Ta2Ti5WMo4 (I4/mmm)

Ta2Ti5WMo4 was derived from TaW3Mo2 (P4/mmm; itself made from Mo by substitution) by replacing 83.3% of the W by Ti in an ordered pattern.

Method
The geometry is from r2SCAN (500 eV cutoff) under symmetry constraints. Values from the hybrid HSE06, PBEsol and the machine-learned potential MACE-MPA-0 follow a separate relaxation.

Computing times, on virtual CPUs of a shared AMD EPYC server
Method | k-points | One run
r2SCAN | 7×7×7 | 1.7 min on 1 CPU
PBEsol | 7×7×7 | 48 s on 1 CPU
HSE06 | 7×7×7 | 90 s on 12 CPUs
MACE-MPA-0 | n/a | under 1 s on 1 CPU
One run is the wall time to compute the 12-atom cell from scratch, at fixed geometry with those k-points, plus any analysis of its bands, orbitals and charges, which differs between methods.

r2SCAN: This metal's shear constants change too much with the k-mesh or smearing to give. HSE06 tends to make a metal's bands too wide and its moments too large, so a GGA is often nearer to measurement. The density of states is a broadened average over interpolated bands, and can be 20% or more from the value at the Fermi level itself.

Properties
Property | r2SCAN | HSE06 | PBEsol | MACE-MPA-0
Formation energy (eV/atom) | −0.046 | −0.012 | −0.061 | −0.046
Volume per atom (Å³) | 16.28 | 16.17 | 15.88 | 16.52
Bulk modulus (GPa) | 186 | n/a | 191 | 150
Density of states within 0.4 eV of E_F (states/eV per atom) | 1.31 | 1.01 | 1.35 | n/a
Shear modulus (GPa) | n/a | n/a | 47 | 30
Debye temperature from elasticity (K) | n/a | n/a | 288 | 233

It has no band gap in r2SCAN, and the states at the Fermi level are mainly Ti d and Mo d. It has none in HSE06 either. The force field EAM disagrees on the shear modulus, giving 77 GPa.

Stability
At 0 K, PBEsol finds it unstable, with imaginary vibration at the zone centre (down to 78i cm⁻¹).

Structure
data_Ta2Ti5WMo4
_symmetry_space_group_name_H-M 'I4/mmm'
_symmetry_Int_Tables_number 139
_cell_length_a 4.514
_cell_length_b 4.514
_cell_length_c 19.177
_cell_angle_alpha 90
_cell_angle_beta 90
_cell_angle_gamma 90
loop_
_atom_site_label
_atom_site_fract_x
_atom_site_fract_y
_atom_site_fract_z
Mo1 0 0 0.3352
Mo2 0 0 0.1662
Ta1 0 0.5 0.25
Ti1 0 0.5 0.0866
Ti2 0 0 0.5
W1 0 0 0